Sm2V17C3 (R-3m)

The starting structure is that of Ce2Fe17C3 (R-3m), with Ce replaced by Sm, and Fe replaced by V.

VASP relaxed the atoms and the lattice in PBE, with PBE PAW potentials (C, V_pv, Sm_3), a 520 eV cutoff, Gaussian smearing of 0.1 eV and 4×4×4 k-points along the computed cell's own vectors. The spins are collinear and spin–orbit coupling is left out, so no moment has an orbital part. An atom's moment is the part within a sphere round it, so the atoms' moments needn't add up to the cell's.

Computing times, on virtual CPUs of a shared server
Method | k-points | Work | Runs | Total CPU time
PBE (VASP) | 4×4×4 | 1 cell of 22 atoms, relaxed | 3 | 2 h
A total includes any relaxation, mostly from another method's geometry, and further runs for band edges, spin states, other properties or references, whose cells and meshes can differ.

The 4f electrons of Sm are frozen in the core, as in Sm³⁺, so no computed moment includes theirs. By Hund's rules the free ion has 0.71 μB, from spin and orbit together, and a crystal's field can lower that. The PBE formation energy is against the pure elements, each relaxed by the same method, and has no fitted corrections. In a test on known compounds, such values lay typically 0.05 eV per atom from measured enthalpies, and over 0.18 in one case of ten. It doesn't show whether the crystal is stable against other compounds.

Net spin moment of the 22-atom cell, without the 4f electrons of Sm: PBE gives 0.00 μB
Formation energy: PBE gives −0.081 eV/atom
Volume: PBE gives 14.42 Å³ per atom

In PBE the state given has no atom with a moment of 0.1 μB or more, and no gap or one of under 0.1 eV. Its spins started with sizes of 2.5 μB on V. The crystal was relaxed from a start with parallel spins. No antiparallel start was tried, and one might keep its moments. The relaxation kept the symmetry of the atoms and their starting spins. Any distortions of under 0.02 Å were then averaged out.

The crystal is trigonal, R-3m (No. 166, hexagonal axes), with a = 9.054 Å, c = 13.405 Å. These and the sites are of the conventional cell, and the computed one has 22 atoms.

Element | Site | Position | Spin moment in PBE, without the 4f electrons of Sm (μB)
C | 9e | 0, 1/2, 0 | 0.00
V | 9d | 0, 1/2, 1/2 | 0.00
V | 18f | 0, 0.2785, 0 | 0.00
V | 18h | 0.1606, 0.3213, 0.1840 | 0.00
V | 6c | 0, 0, 0.0972 | 0.00
Sm | 6c | 0, 0, 0.3421 | 0.00